Relaxed structures: NbN

In NbN, one Nb atom in 18 was replaced by Ti, Hf or W. All runs used one cell of 36 atoms, in which the atoms and the lattice relaxed.

NbN (P63/mmc), relaxed in r2SCAN+rVV10:
{"group": "P6_3/mmc", "cell": {"a": 2.965, "c": 5.568}, "sites": [["N", "2a", 0, 0, 0], ["Nb", "2c", "1/3", "2/3", 0.25]]}

Ti substituting for Nb in NbN (P63/mmc), 1 in 18, relaxed in r2SCAN:
{"group": "R3m", "cell": {"a": 8.905, "c": 16.657}, "sites": [["N", "9b", 0.2211, 0.1105, 0.7775], ["N", "9b", 0.2211, 0.1105, 0.6114], ["N", "9b", 0.2218, 0.1109, 0.9442], ["N", "9b", 0.222, 0.111, 0.1111], ["N", "9b", 0.222, 0.111, 0.4446], ["N", "9b", 0.2222, 0.4444, 0.9445], ["Nb", "3a", 0, 0, 0.0277], ["Nb", "3a", 0, 0, 0.3613], ["Nb", "9b", 0.1106, 0.5553, 0.8613], ["Nb", "9b", 0.111, 0.2219, 0.8604], ["Nb", "9b", 0.111, 0.222, 0.5282], ["Nb", "18c", 0.0011, 0.3343, 0.3611], ["Ti", "3a", 0, 0, 0.6944]]}

Ti substituting for Nb in NbN (P63/mmc), 1 in 18, relaxed in PBEsol:
{"group": "R3m", "cell": {"a": 8.873, "c": 16.433}, "sites": [["N", "9b", 0.2208, 0.1104, 0.6115], ["N", "9b", 0.2208, 0.1104, 0.7774], ["N", "9b", 0.2219, 0.111, 0.9443], ["N", "9b", 0.222, 0.111, 0.1111], ["N", "9b", 0.2221, 0.1111, 0.4445], ["N", "9b", 0.2222, 0.4444, 0.9445], ["Nb", "3a", 0, 0, 0.0277], ["Nb", "3a", 0, 0, 0.3612], ["Nb", "9b", 0.1106, 0.5553, 0.8614], ["Nb", "9b", 0.1109, 0.2219, 0.8605], ["Nb", "9b", 0.111, 0.222, 0.5282], ["Nb", "18c", 0.001, 0.3342, 0.3611], ["Ti", "3a", 0, 0, 0.6944]]}

Ti substituting for Nb in NbN (P63/mmc), 1 in 18, relaxed in r2SCAN+rVV10:
{"group": "R3m", "cell": {"a": 8.889, "c": 16.624}, "sites": [["N", "9b", 0.221, 0.1105, 0.9447], ["N", "9b", 0.221, 0.1105, 0.1108], ["N", "9b", 0.2218, 0.1109, 0.2776], ["N", "9b", 0.222, 0.111, 0.4445], ["N", "9b", 0.222, 0.111, 0.7779], ["N", "9b", 0.2222, 0.4444, 0.2778], ["Nb", "3a", 0, 0, 0.3611], ["Nb", "3a", 0, 0, 0.6946], ["Nb", "9b", 0.1106, 0.5553, 0.1947], ["Nb", "9b", 0.1109, 0.2219, 0.1938], ["Nb", "9b", 0.111, 0.222, 0.8615], ["Nb", "18c", 0.0011, 0.3343, 0.6944], ["Ti", "3a", 0, 0, 0.0277]]}

Hf substituting for Nb in NbN (P63/mmc), 1 in 18, relaxed in r2SCAN:
{"group": "R3m", "cell": {"a": 8.937, "c": 16.711}, "sites": [["Hf", "3a", 0, 0, 0.0278], ["N", "9b", 0.221, 0.4421, 0.6101], ["N", "9b", 0.2213, 0.1107, 0.2776], ["N", "9b", 0.2213, 0.4427, 0.7789], ["N", "9b", 0.2215, 0.1108, 0.611], ["N", "9b", 0.2215, 0.1108, 0.4446], ["N", "9b", 0.2217, 0.1108, 0.7778], ["Nb", "3a", 0, 0, 0.3611], ["Nb", "3a", 0, 0, 0.6945], ["Nb", "9b", 0.1108, 0.5554, 0.8611], ["Nb", "9b", 0.111, 0.5555, 0.1944], ["Nb", "9b", 0.111, 0.5555, 0.5278], ["Nb", "18c", 0.0007, 0.3352, 0.0278]]}

Hf substituting for Nb in NbN (P63/mmc), 1 in 18, relaxed in PBEsol:
{"group": "R3m", "cell": {"a": 8.904, "c": 16.49}, "sites": [["Hf", "3a", 0, 0, 0.6945], ["N", "9b", 0.2208, 0.4416, 0.2769], ["N", "9b", 0.2211, 0.4422, 0.4455], ["N", "9b", 0.2214, 0.1107, 0.2776], ["N", "9b", 0.2215, 0.1108, 0.9443], ["N", "9b", 0.2216, 0.1108, 0.4445], ["N", "9b", 0.2218, 0.1109, 0.1112], ["Nb", "3a", 0, 0, 0.0277], ["Nb", "3a", 0, 0, 0.3611], ["Nb", "9b", 0.1108, 0.5554, 0.5278], ["Nb", "9b", 0.1111, 0.2222, 0.5279], ["Nb", "9b", 0.1111, 0.2222, 0.1943], ["Nb", "18c", 0.0004, 0.3352, 0.6944]]}

Hf substituting for Nb in NbN (P63/mmc), 1 in 18, relaxed in r2SCAN+rVV10:
{"group": "R3m", "cell": {"a": 8.921, "c": 16.679}, "sites": [["Hf", "3a", 0, 0, 0.0278], ["N", "9b", 0.221, 0.4421, 0.6102], ["N", "9b", 0.2213, 0.4426, 0.7788], ["N", "9b", 0.2213, 0.1107, 0.2776], ["N", "9b", 0.2215, 0.1108, 0.611], ["N", "9b", 0.2216, 0.1108, 0.4446], ["N", "9b", 0.2216, 0.1108, 0.7778], ["Nb", "3a", 0, 0, 0.3611], ["Nb", "3a", 0, 0, 0.6944], ["Nb", "9b", 0.1108, 0.5554, 0.8611], ["Nb", "9b", 0.111, 0.5555, 0.1944], ["Nb", "9b", 0.111, 0.5555, 0.5279], ["Nb", "18c", 0.0007, 0.3352, 0.0278]]}

W substituting for Nb in NbN (P63/mmc), 1 in 18, relaxed in r2SCAN:
{"group": "R3m", "cell": {"a": 8.887, "c": 16.77}, "sites": [["N", "9b", 0.217, 0.1085, 0.6123], ["N", "9b", 0.2173, 0.1086, 0.7764], ["N", "9b", 0.2219, 0.4438, 0.1109], ["N", "9b", 0.222, 0.4439, 0.9448], ["N", "9b", 0.222, 0.4441, 0.6111], ["N", "9b", 0.2222, 0.4443, 0.7778], ["Nb", "3a", 0, 0, 0.0278], ["Nb", "3a", 0, 0, 0.3611], ["Nb", "9b", 0.1105, 0.5553, 0.5281], ["Nb", "9b", 0.1105, 0.5553, 0.1939], ["Nb", "9b", 0.1108, 0.5554, 0.8613], ["Nb", "18c", 0, 0.3325, 0.6944], ["W", "3a", 0, 0, 0.6944]]}

W substituting for Nb in NbN (P63/mmc), 1 in 18, relaxed in PBEsol:
{"group": "R3m", "cell": {"a": 8.853, "c": 16.557}, "sites": [["N", "9b", 0.2171, 0.1085, 0.9455], ["N", "9b", 0.2173, 0.1087, 0.1099], ["N", "9b", 0.2219, 0.4438, 0.4443], ["N", "9b", 0.222, 0.444, 0.2781], ["N", "9b", 0.2221, 0.4441, 0.9444], ["N", "9b", 0.2222, 0.4444, 0.1112], ["Nb", "3a", 0, 0, 0.3612], ["Nb", "3a", 0, 0, 0.6945], ["Nb", "9b", 0.1104, 0.5552, 0.5272], ["Nb", "9b", 0.1104, 0.5552, 0.8614], ["Nb", "9b", 0.1108, 0.5554, 0.1947], ["Nb", "18c", 0.0001, 0.3326, 0.0278], ["W", "3a", 0, 0, 0.0277]]}

W substituting for Nb in NbN (P63/mmc), 1 in 18, relaxed in r2SCAN+rVV10:
{"group": "R3m", "cell": {"a": 8.871, "c": 16.74}, "sites": [["N", "9b", 0.217, 0.1085, 0.9456], ["N", "9b", 0.2173, 0.1086, 0.1098], ["N", "9b", 0.2219, 0.4438, 0.4442], ["N", "9b", 0.222, 0.444, 0.2781], ["N", "9b", 0.222, 0.444, 0.9445], ["N", "9b", 0.2222, 0.4443, 0.1112], ["Nb", "3a", 0, 0, 0.3612], ["Nb", "3a", 0, 0, 0.6945], ["Nb", "9b", 0.1105, 0.5553, 0.8614], ["Nb", "9b", 0.1105, 0.5553, 0.5273], ["Nb", "9b", 0.1108, 0.5554, 0.1946], ["Nb", "18c", 0, 0.3325, 0.0278], ["W", "3a", 0, 0, 0.0277]]}
